Relaxed structures: SnGe4Se3Te2

One point defect at a time was put into SnGe4Se3Te2: Te-on-Ge antisite (site 4 of 4); Se vacancy (site 1 of 3); Sn-on-Te antisite (3-fold site). The perfect cell has 30 atoms. Its lattice was held, and the atoms relaxed.

SnGe4Se3Te2 (Cm), relaxed in PBEsol (VASP):
{"group": "Cm", "cell": {"a": 7.053, "b": 4.072, "c": 17.208, "beta": 97.85}, "sites": [["Ge", "2a", 0.0021, 0, 0.0078], ["Ge", "2a", 0.1955, 0, 0.5848], ["Ge", "2a", 0.3001, 0.5, 0.4004], ["Ge", "2a", 0.3976, 0, 0.1913], ["Se", "2a", 0.0019, 0.5, 0.5061], ["Se", "2a", 0.204, 0.5, 0.1126], ["Se", "2a", 0.397, 0.5, 0.6904], ["Sn", "2a", 0.0948, 0.5, 0.7835], ["Te", "2a", 0.1023, 0, 0.3076], ["Te", "2a", 0.3047, 0, 0.9156]]}

SnGe4Se3Te2 (Cm), relaxed in r2SCAN (VASP):
{"group": "Cm", "cell": {"a": 7.079, "b": 4.087, "c": 18.288, "beta": 97.41}, "sites": [["Ge", "2a", 0.1044, 0.5, 0.8126], ["Ge", "2a", 0.2025, 0, 0.6064], ["Ge", "2a", 0.3068, 0.5, 0.4194], ["Ge", "2a", 0.4996, 0.5, 0.9976], ["Se", "2a", 0.1002, 0, 0.3029], ["Se", "2a", 0.2939, 0, 0.882], ["Se", "2a", 0.4963, 0, 0.489], ["Sn", "2a", 0.4063, 0, 0.2203], ["Te", "2a", 0.1936, 0.5, 0.0803], ["Te", "2a", 0.3965, 0.5, 0.6895]]}

A neutral Te-on-Ge antisite (site 4 of 4) in SnGe4Se3Te2 (Cm), 30-atom cell, relaxed in PBEsol (VASP):
30
Lattice="6.1082 3.5266 0 -6.1082 3.5266 0 0 -2.3511 17.0469" pbc="T T T"
Ge -2.016 3.493 0.132
Ge 2.036 3.525 0.067
Ge -0.021 7.02 0.132
Se -1.801 1.015 1.767
Se -0.235 4.542 1.767
Se 2.036 1.257 1.886
Ge -0.017 2.332 3.274
Ge 4.089 2.332 3.274
Te -4.072 2.372 3.301
Te -0.074 0.059 5.325
Te -1.962 3.586 5.325
Te 2.036 3.578 5.258
Ge -2.04 1.24 6.915
Ge 2.036 1.155 6.915
Ge 0.004 4.766 6.915
Se 0.004 2.363 8.626
Se 4.068 2.363 8.626
Se -4.072 2.436 8.651
Ge -0.012 0.044 10.008
Ge 2.036 3.535 10.023
Ge -2.024 3.571 10.008
Se -2.056 1.16 11.735
Se 2.036 1.193 11.736
Se 0.02 4.686 11.735
Sn -4.072 2.322 13.341
Sn 0.004 2.372 13.369
Sn 4.068 2.372 13.369
Te 2.036 3.467 15.458
Te 0.003 -0.048 15.597
Te -2.039 3.478 15.597

A neutral Se vacancy (site 1 of 3) in SnGe4Se3Te2 (Cm), 30-atom cell, relaxed in PBEsol (VASP):
29
Lattice="6.1082 3.5266 0 -6.1082 3.5266 0 0 -2.3511 17.0469" pbc="T T T"
Ge -2.048 3.5 0.114
Ge 0.012 7.027 0.114
Se -2.045 1.189 1.883
Se 2.036 1.18 1.886
Se 0.009 4.715 1.883
Ge -4.072 2.349 3.204
Ge -0.018 2.314 3.241
Ge 4.09 2.314 3.241
Te 0.001 0.015 5.259
Te -2.037 3.542 5.259
Te 2.036 3.534 5.262
Ge 2.036 1.191 6.821
Ge -2.043 1.15 6.859
Ge 0.007 4.677 6.859
Se -4.072 2.313 8.708
Se -0.032 2.401 8.696
Se 4.104 2.401 8.696
Ge -0.054 -0.048 10.077
Ge -1.982 3.479 10.077
Ge 2.036 3.603 10.053
Se -2.051 1.196 11.896
Se 0.015 4.723 11.896
Sn 0.211 2.209 13.26
Sn 3.862 2.209 13.26
Sn -4.072 2.633 13.264
Te -0.054 -0.023 15.528
Te -1.982 3.503 15.528
Te 2.036 3.586 15.541
Ge 2.036 1.176 17.039

A neutral Se vacancy (site 1 of 3) in SnGe4Se3Te2 (Cm), 30-atom cell, relaxed in r2SCAN (VASP):
29
Lattice="6.1304 3.5394 0 -6.1304 3.5394 0 0 -2.3596 18.1354" pbc="T T T"
Se -2.041 1.183 2.1
Se 2.043 1.166 2.105
Se -0.002 4.723 2.1
Ge -4.087 2.357 3.349
Ge -0.009 2.337 3.365
Ge 4.096 2.337 3.365
Te -0.001 0.008 5.649
Te -2.042 3.547 5.649
Te 2.043 3.54 5.67
Ge -2.042 1.174 7.167
Ge 2.043 1.184 7.155
Ge -0.001 4.713 7.167
Se -0.027 2.395 9.346
Se 4.114 2.395 9.346
Se -4.087 2.319 9.357
Ge -0.015 -0.01 10.633
Ge -2.029 3.529 10.633
Ge 2.043 3.563 10.632
Se -2.054 1.199 12.829
Se 0.01 4.739 12.829
Sn 0.212 2.234 14.052
Sn 3.875 2.234 14.052
Sn -4.087 2.654 14.058
Te -0.035 -0.028 16.585
Te -2.009 3.512 16.585
Te 2.043 3.571 16.605
Ge -2.044 1.162 18.132
Ge 2.043 1.169 18.058
Ge 0.001 4.701 18.132

A neutral Sn-on-Te antisite (3-fold site) in SnGe4Se3Te2 (Cm), 30-atom cell, relaxed in PBEsol (VASP):
30
Lattice="6.1082 3.5266 0 -6.1082 3.5266 0 0 -2.3511 17.0469" pbc="T T T"
Ge 0 0.081 0.029
Ge -1.977 3.553 0.026
Ge 1.977 3.553 0.026
Se -2.069 1.158 1.914
Se 2.069 1.158 1.914
Se 0 4.696 1.932
Ge -4.064 2.343 3.244
Ge 4.064 2.343 3.244
Ge 0 2.358 3.218
Te 0 -0.009 5.261
Te -2.028 3.513 5.255
Te 2.028 3.513 5.255
Ge -2.029 1.159 6.819
Ge 2.029 1.159 6.819
Ge 0 4.691 6.84
Se 0 2.347 8.655
Se -4.076 2.35 8.65
Se 4.076 2.35 8.65
Ge 0 -0.057 10.016
Ge -2.024 3.506 9.992
Ge 2.024 3.506 9.992
Se -2.074 1.211 11.813
Se 2.074 1.211 11.813
Se 0 4.705 11.771
Sn -4.158 2.402 13.389
Sn 4.158 2.402 13.389
Sn 0 2.232 13.455
Sn 0 -0.012 15.548
Te -2.052 3.554 15.601
Te 2.052 3.554 15.601

A neutral Sn-on-Te antisite (3-fold site) in SnGe4Se3Te2 (Cm), 30-atom cell, relaxed in r2SCAN (VASP):
30
Lattice="6.1304 3.5394 0 -6.1304 3.5394 0 0 -2.3596 18.1354" pbc="T T T"
Se 0 4.725 2.149
Se -2.043 1.191 2.151
Se 2.043 1.191 2.151
Ge -4.076 2.364 3.399
Ge 0 2.377 3.387
Ge 4.076 2.364 3.399
Te 0 0.003 5.674
Te -2.04 3.539 5.651
Te 2.04 3.539 5.651
Ge -2.052 1.182 7.153
Ge 2.052 1.182 7.153
Ge 0 4.72 7.155
Se 0 2.338 9.303
Se -4.095 2.357 9.293
Se 4.095 2.357 9.293
Ge -2.057 3.518 10.549
Ge 2.057 3.518 10.549
Ge 0 -0.004 10.558
Se -2.066 1.19 12.671
Se 2.066 1.19 12.671
Se 0 4.689 12.695
Sn 0 2.273 14.181
Sn -4.148 2.387 14.194
Sn 4.148 2.387 14.194
Sn 0 0.014 16.581
Te -2.04 3.547 16.669
Te 2.04 3.547 16.669
Ge 0 -2.3 18.02
Ge -2.001 1.162 18.036
Ge 2.001 1.162 18.036
